Pb2Cd2SeS3 (I4/mmm)

Pb2Cd2SeS3 was built from SnZnS2 (Pm; itself made from SnO by substitution) by replacing Zn by Cd, then replacing Sn by Pb, then replacing 25% of the S by Se in an ordered pattern.

How was it computed?
We optimised the atoms and lattice with plane-wave LDA, keeping the symmetry. For comparison we relaxed it with the machine-learned potential MACE-MPA-0.

Computing times, on virtual CPUs of a shared Intel Xeon (Granite Rapids) server
Method | k-points | One run
LDA | 7×7×7 | 2.1 min on 1 CPU
MACE-MPA-0 | n/a | under 1 s on 1 CPU
One run is the wall time to compute the 8-atom cell from scratch, at fixed geometry with those k-points, plus any analysis of its bands, orbitals and charges, which differs between methods.

A machine-learned potential finds that this structure, once disturbed, distorts and gains at least 33 meV per atom. The density of states is a broadened average over interpolated bands, and can be 20% or more from the value at the Fermi level itself. The formation energy's elemental references include the S8 molecule.

Where are the atoms?
The crystal is tetragonal (I4/mmm). Its primitive cell in POSCAR format:
Pb2Cd2SeS3
1.0
-3.965 3.9931 -0.473
-3.965 -3.9931 -0.473
3.2919 0 6.1159
Se S Cd Pb
1 3 2 2
Direct
0.9375 0.9375 0.25
0.4375 0.4375 0.25
0.1875 0.6875 0.75
0.6875 0.1875 0.75
0.9375 0.4375 0.25
0.4375 0.9375 0.25
0.1933 0.1933 0.7617
0.6817 0.6817 0.7383

What does the calculation predict?
Method | Formation energy (eV/atom) | Volume per atom (Å³) | Bulk modulus (GPa) | Density of states within 0.4 eV of E_F (states/eV per atom)
LDA | −0.524 | 22.65 | n/a | 0.15
MACE-MPA-0 | −0.479 | 24.84 | 51 | n/a

It has no band gap in LDA.

What is known of its stability?
At 0 K, MACE-MPA-0 finds it unstable, with imaginary vibration at the zone centre (down to 45i cm⁻¹).